Relaxed structures: Sc3VRu4

In Sc3VRu4, one Sc atom in 12 (14-fold site) was replaced by Mg, Zr or La. All runs used one cell of 32 atoms, in which the atoms and the lattice relaxed.

Sc3VRu4 (P4/mmm), relaxed in r2SCAN+SOC:
{"group": "P4/mmm", "cell": {"a": 3.121, "c": 12.733}, "sites": [["Ru", "2h", 0.5, 0.5, 0.1286], ["Ru", "2h", 0.5, 0.5, 0.3894], ["Sc", "1a", 0, 0, 0], ["Sc", "2g", 0, 0, 0.2515], ["V", "1b", 0, 0, 0.5]]}

Sc3VRu4 (P4/mmm), relaxed in HSEsol:
{"group": "P4/mmm", "cell": {"a": 3.085, "c": 12.601}, "sites": [["Ru", "2h", 0.5, 0.5, 0.1284], ["Ru", "2h", 0.5, 0.5, 0.3898], ["Sc", "1a", 0, 0, 0], ["Sc", "2g", 0, 0, 0.2514], ["V", "1b", 0, 0, 0.5]]}

Mg substituting for Sc (14-fold site) in Sc3VRu4 (P4/mmm), 1 in 12, relaxed in r2SCAN:
{"group": "I4mm", "cell": {"a": 6.223, "c": 25.455}, "sites": [["Mg", "2a", 0, 0, 0.1281], ["Ru", "8c", 0.2497, 0.2497, 0.695], ["Ru", "8c", 0.2498, 0.2498, 0.9358], ["Ru", "8c", 0.2498, 0.2498, 0.5642], ["Ru", "8c", 0.25, 0.25, 0.8054], ["Sc", "2a", 0, 0, 0.0016], ["Sc", "2a", 0, 0, 0.3732], ["Sc", "2a", 0, 0, 0.4991], ["Sc", "2a", 0, 0, 0.6251], ["Sc", "2a", 0, 0, 0.8742], ["Sc", "4b", 0, 0.5, 0], ["Sc", "4b", 0, 0.5, 0.1257], ["Sc", "4b", 0, 0.5, 0.374], ["V", "2a", 0, 0, 0.2481], ["V", "2a", 0, 0, 0.7494], ["V", "4b", 0, 0.5, 0.2499]]}

Mg substituting for Sc (14-fold site) in Sc3VRu4 (P4/mmm), 1 in 12, relaxed in PBEsol:
{"group": "I4mm", "cell": {"a": 6.177, "c": 25.271}, "sites": [["Mg", "2a", 0, 0, 0.128], ["Ru", "8c", 0.2494, 0.2494, 0.5641], ["Ru", "8c", 0.2495, 0.2495, 0.6949], ["Ru", "8c", 0.2498, 0.2498, 0.9358], ["Ru", "8c", 0.25, 0.25, 0.8057], ["Sc", "2a", 0, 0, 0.0016], ["Sc", "2a", 0, 0, 0.3732], ["Sc", "2a", 0, 0, 0.4991], ["Sc", "2a", 0, 0, 0.6252], ["Sc", "2a", 0, 0, 0.8742], ["Sc", "4b", 0, 0.5, 0.1257], ["Sc", "4b", 0, 0.5, 0.374], ["Sc", "4b", 0, 0.5, 0.5], ["V", "2a", 0, 0, 0.2482], ["V", "2a", 0, 0, 0.7496], ["V", "4b", 0, 0.5, 0.2499]]}

Mg substituting for Sc (14-fold site) in Sc3VRu4 (P4/mmm), 1 in 12, relaxed in r2SCAN+SOC:
{"group": "I4mm", "cell": {"a": 6.223, "c": 25.465}, "sites": [["Mg", "2a", 0, 0, 0.1281], ["Ru", "8c", 0.2497, 0.2497, 0.6951], ["Ru", "8c", 0.2498, 0.2498, 0.9358], ["Ru", "8c", 0.2499, 0.2499, 0.5642], ["Ru", "8c", 0.25, 0.25, 0.8054], ["Sc", "2a", 0, 0, 0.0016], ["Sc", "2a", 0, 0, 0.3732], ["Sc", "2a", 0, 0, 0.4991], ["Sc", "2a", 0, 0, 0.6251], ["Sc", "2a", 0, 0, 0.8741], ["Sc", "4b", 0, 0.5, 0], ["Sc", "4b", 0, 0.5, 0.1258], ["Sc", "4b", 0, 0.5, 0.374], ["V", "2a", 0, 0, 0.2482], ["V", "2a", 0, 0, 0.7494], ["V", "4b", 0, 0.5, 0.2499]]}

Mg substituting for Sc (14-fold site) in Sc3VRu4 (P4/mmm), 1 in 12, relaxed in HSE06:
{"group": "I4mm", "cell": {"a": 6.202, "c": 25.401}, "sites": [["Mg", "2a", 0, 0, 0.1282], ["Ru", "8c", 0.2494, 0.2494, 0.6954], ["Ru", "8c", 0.2497, 0.2497, 0.9359], ["Ru", "8c", 0.2499, 0.2499, 0.3051], ["Ru", "8c", 0.2499, 0.2499, 0.0641], ["Sc", "2a", 0, 0, 0.0014], ["Sc", "2a", 0, 0, 0.3733], ["Sc", "2a", 0, 0, 0.4994], ["Sc", "2a", 0, 0, 0.6251], ["Sc", "2a", 0, 0, 0.874], ["Sc", "4b", 0, 0.5, 0], ["Sc", "4b", 0, 0.5, 0.1259], ["Sc", "4b", 0, 0.5, 0.3739], ["V", "2a", 0, 0, 0.2482], ["V", "2a", 0, 0, 0.7493], ["V", "4b", 0, 0.5, 0.2499]]}

Zr substituting for Sc (14-fold site) in Sc3VRu4 (P4/mmm), 1 in 12, relaxed in r2SCAN:
{"group": "I4mm", "cell": {"a": 6.256, "c": 25.468}, "sites": [["Ru", "8c", 0.2495, 0.2495, 0.1945], ["Ru", "8c", 0.2498, 0.2498, 0.0646], ["Ru", "8c", 0.2499, 0.2499, 0.4356], ["Ru", "8c", 0.2499, 0.2499, 0.8052], ["Sc", "2a", 0, 0, 0.3747], ["Sc", "2a", 0, 0, 0.4997], ["Sc", "2a", 0, 0, 0.6261], ["Sc", "2a", 0, 0, 0.8744], ["Sc", "2a", 0, 0, 0.9988], ["Sc", "4b", 0, 0.5, 0.1259], ["Sc", "4b", 0, 0.5, 0.3746], ["Sc", "4b", 0, 0.5, 0.4998], ["V", "2a", 0, 0, 0.2509], ["V", "2a", 0, 0, 0.7504], ["V", "4b", 0, 0.5, 0.2504], ["Zr", "2a", 0, 0, 0.1248]]}

Zr substituting for Sc (14-fold site) in Sc3VRu4 (P4/mmm), 1 in 12, relaxed in PBEsol:
{"group": "I4mm", "cell": {"a": 6.209, "c": 25.26}, "sites": [["Ru", "8c", 0.2496, 0.2496, 0.1942], ["Ru", "8c", 0.2499, 0.2499, 0.4356], ["Ru", "8c", 0.2499, 0.2499, 0.0645], ["Ru", "8c", 0.25, 0.25, 0.8055], ["Sc", "2a", 0, 0, 0.3746], ["Sc", "2a", 0, 0, 0.4997], ["Sc", "2a", 0, 0, 0.6261], ["Sc", "2a", 0, 0, 0.8743], ["Sc", "2a", 0, 0, 0.9988], ["Sc", "4b", 0, 0.5, 0.126], ["Sc", "4b", 0, 0.5, 0.3745], ["Sc", "4b", 0, 0.5, 0.4998], ["V", "2a", 0, 0, 0.2509], ["V", "2a", 0, 0, 0.7504], ["V", "4b", 0, 0.5, 0.2504], ["Zr", "2a", 0, 0, 0.1249]]}

Zr substituting for Sc (14-fold site) in Sc3VRu4 (P4/mmm), 1 in 12, relaxed in r2SCAN+SOC:
{"group": "I4mm", "cell": {"a": 6.257, "c": 25.472}, "sites": [["Ru", "8c", 0.2495, 0.2495, 0.1945], ["Ru", "8c", 0.2498, 0.2498, 0.0646], ["Ru", "8c", 0.2499, 0.2499, 0.4356], ["Ru", "8c", 0.2499, 0.2499, 0.8051], ["Sc", "2a", 0, 0, 0.3747], ["Sc", "2a", 0, 0, 0.4997], ["Sc", "2a", 0, 0, 0.6261], ["Sc", "2a", 0, 0, 0.8744], ["Sc", "2a", 0, 0, 0.9988], ["Sc", "4b", 0, 0.5, 0.1259], ["Sc", "4b", 0, 0.5, 0.3745], ["Sc", "4b", 0, 0.5, 0.4998], ["V", "2a", 0, 0, 0.2509], ["V", "2a", 0, 0, 0.7504], ["V", "4b", 0, 0.5, 0.2504], ["Zr", "2a", 0, 0, 0.1248]]}

Zr substituting for Sc (14-fold site) in Sc3VRu4 (P4/mmm), 1 in 12, relaxed in HSE06:
{"group": "I4mm", "cell": {"a": 6.234, "c": 25.428}, "sites": [["Ru", "8c", 0.2491, 0.2491, 0.1947], ["Ru", "8c", 0.2495, 0.2495, 0.0647], ["Ru", "8c", 0.2499, 0.2499, 0.8047], ["Ru", "8c", 0.2499, 0.2499, 0.4357], ["Sc", "2a", 0, 0, 0.3747], ["Sc", "2a", 0, 0, 0.4998], ["Sc", "2a", 0, 0, 0.6261], ["Sc", "2a", 0, 0, 0.8744], ["Sc", "2a", 0, 0, 0.9988], ["Sc", "4b", 0, 0.5, 0.1259], ["Sc", "4b", 0, 0.5, 0.3746], ["Sc", "4b", 0, 0.5, 0.4999], ["V", "2a", 0, 0, 0.2508], ["V", "2a", 0, 0, 0.7504], ["V", "4b", 0, 0.5, 0.2503], ["Zr", "2a", 0, 0, 0.1247]]}

La substituting for Sc (14-fold site) in Sc3VRu4 (P4/mmm), 1 in 12, relaxed in r2SCAN:
{"group": "I4mm", "cell": {"a": 6.282, "c": 25.623}, "sites": [["La", "2a", 0, 0, 0.1232], ["Ru", "8c", 0.2455, 0.2455, 0.6962], ["Ru", "8c", 0.2478, 0.2478, 0.5631], ["Ru", "8c", 0.2479, 0.2479, 0.3059], ["Ru", "8c", 0.2496, 0.2496, 0.9348], ["Sc", "2a", 0, 0, 0.3759], ["Sc", "2a", 0, 0, 0.4992], ["Sc", "2a", 0, 0, 0.6251], ["Sc", "2a", 0, 0, 0.8729], ["Sc", "2a", 0, 0, 0.9955], ["Sc", "4b", 0, 0.5, 0.1272], ["Sc", "4b", 0, 0.5, 0.3748], ["Sc", "4b", 0, 0.5, 0.4986], ["V", "2a", 0, 0, 0.2548], ["V", "2a", 0, 0, 0.7487], ["V", "4b", 0, 0.5, 0.2518]]}

La substituting for Sc (14-fold site) in Sc3VRu4 (P4/mmm), 1 in 12, relaxed in PBEsol:
{"group": "I4mm", "cell": {"a": 6.232, "c": 25.406}, "sites": [["La", "2a", 0, 0, 0.1238], ["Ru", "8c", 0.2461, 0.2461, 0.6958], ["Ru", "8c", 0.2481, 0.2481, 0.3062], ["Ru", "8c", 0.2481, 0.2481, 0.5631], ["Ru", "8c", 0.2496, 0.2496, 0.9348], ["Sc", "2a", 0, 0, 0.3758], ["Sc", "2a", 0, 0, 0.499], ["Sc", "2a", 0, 0, 0.625], ["Sc", "2a", 0, 0, 0.8729], ["Sc", "2a", 0, 0, 0.9958], ["Sc", "4b", 0, 0.5, 0.1271], ["Sc", "4b", 0, 0.5, 0.3747], ["Sc", "4b", 0, 0.5, 0.4988], ["V", "2a", 0, 0, 0.2549], ["V", "2a", 0, 0, 0.7485], ["V", "4b", 0, 0.5, 0.2517]]}

La substituting for Sc (14-fold site) in Sc3VRu4 (P4/mmm), 1 in 12, relaxed in r2SCAN+SOC:
{"group": "I4mm", "cell": {"a": 6.283, "c": 25.625}, "sites": [["La", "2a", 0, 0, 0.1232], ["Ru", "8c", 0.2455, 0.2455, 0.6963], ["Ru", "8c", 0.2478, 0.2478, 0.5631], ["Ru", "8c", 0.248, 0.248, 0.3059], ["Ru", "8c", 0.2497, 0.2497, 0.9348], ["Sc", "2a", 0, 0, 0.3758], ["Sc", "2a", 0, 0, 0.4992], ["Sc", "2a", 0, 0, 0.6251], ["Sc", "2a", 0, 0, 0.873], ["Sc", "2a", 0, 0, 0.9955], ["Sc", "4b", 0, 0.5, 0.1272], ["Sc", "4b", 0, 0.5, 0.3748], ["Sc", "4b", 0, 0.5, 0.4986], ["V", "2a", 0, 0, 0.2547], ["V", "2a", 0, 0, 0.7487], ["V", "4b", 0, 0.5, 0.2518]]}

La substituting for Sc (14-fold site) in Sc3VRu4 (P4/mmm), 1 in 12, relaxed in HSE06:
{"group": "I4mm", "cell": {"a": 6.26, "c": 25.585}, "sites": [["La", "2a", 0, 0, 0.1227], ["Ru", "8c", 0.2457, 0.2457, 0.6965], ["Ru", "8c", 0.2477, 0.2477, 0.5633], ["Ru", "8c", 0.2479, 0.2479, 0.3053], ["Ru", "8c", 0.2497, 0.2497, 0.9349], ["Sc", "2a", 0, 0, 0.3758], ["Sc", "2a", 0, 0, 0.4996], ["Sc", "2a", 0, 0, 0.6255], ["Sc", "2a", 0, 0, 0.8731], ["Sc", "2a", 0, 0, 0.9953], ["Sc", "4b", 0, 0.5, 0.1275], ["Sc", "4b", 0, 0.5, 0.3748], ["Sc", "4b", 0, 0.5, 0.4984], ["V", "2a", 0, 0, 0.2542], ["V", "2a", 0, 0, 0.749], ["V", "4b", 0, 0.5, 0.2517]]}

La substituting for Sc (14-fold site) in Sc3VRu4 (P4/mmm), 1 in 12, relaxed in HSEsol:
{"group": "I4mm", "cell": {"a": 6.209, "c": 25.353}, "sites": [["La", "2a", 0, 0, 0.1223], ["Ru", "8c", 0.2461, 0.2461, 0.6962], ["Ru", "8c", 0.2481, 0.2481, 0.5634], ["Ru", "8c", 0.2481, 0.2481, 0.3055], ["Ru", "8c", 0.2497, 0.2497, 0.935], ["Sc", "2a", 0, 0, 0.3758], ["Sc", "2a", 0, 0, 0.4995], ["Sc", "2a", 0, 0, 0.6253], ["Sc", "2a", 0, 0, 0.8731], ["Sc", "2a", 0, 0, 0.9953], ["Sc", "4b", 0, 0.5, 0.1276], ["Sc", "4b", 0, 0.5, 0.3748], ["Sc", "4b", 0, 0.5, 0.4985], ["V", "2a", 0, 0, 0.2541], ["V", "2a", 0, 0, 0.749], ["V", "4b", 0, 0.5, 0.2518]]}
